Relaxed structures: TiSn2SSe5

Sheets with different numbers of layers were taken from layered TiSn2SSe5, stacked as in the bulk. Each sheet stands free in vacuum, and its atoms and in-plane lattice relaxed.

TiSn2SSe5 (Cm), relaxed in PBE+D3(BJ) (VASP):
{"group": "Cm", "cell": {"a": 13.309, "b": 3.695, "c": 8.868, "beta": 102.84}, "sites": [["S", "2a", 0.3082, 0, 0.362], ["Se", "2a", 0.0167, 0, 0.2954], ["Se", "2a", 0.1395, 0.5, 0.0157], ["Se", "2a", 0.1852, 0.5, 0.6432], ["Se", "2a", 0.3633, 0, 0.9854], ["Se", "2a", 0.4847, 0.5, 0.7029], ["Sn", "2a", 0.169, 0.5, 0.3272], ["Sn", "2a", 0.3343, 0, 0.666], ["Ti", "2a", 0.499, 0.5, 0.0022]]}

A sheet of TiSn2SSe5 (Cm), 2 layers, relaxed in PBE+D3(BJ) (VASP):
18
Lattice="9.9856 0.018 0 -0.6751 3.5914 0 0 0 22.004" pbc="T T F"
Se 7.365 3.244 6.414
S 4.321 0.812 6.451
Se 0.643 1.98 6.461
Sn 6.447 1.212 7.929
Sn 2.874 2.399 7.881
Ti 0.033 0.006 8.111
Se 2.083 0.392 9.545
Se 8.692 1.634 9.559
Se 5.034 2.805 9.56
Se 4.431 0.833 12.397
Se 7.194 3.211 12.375
S 0.84 2.017 12.531
Ti 6.501 1.222 13.849
Sn 0.086 0.016 13.966
Sn 2.98 2.419 14.053
Se 8.472 1.593 15.504
Se 5.256 2.847 15.467
Se 2.205 0.414 15.659
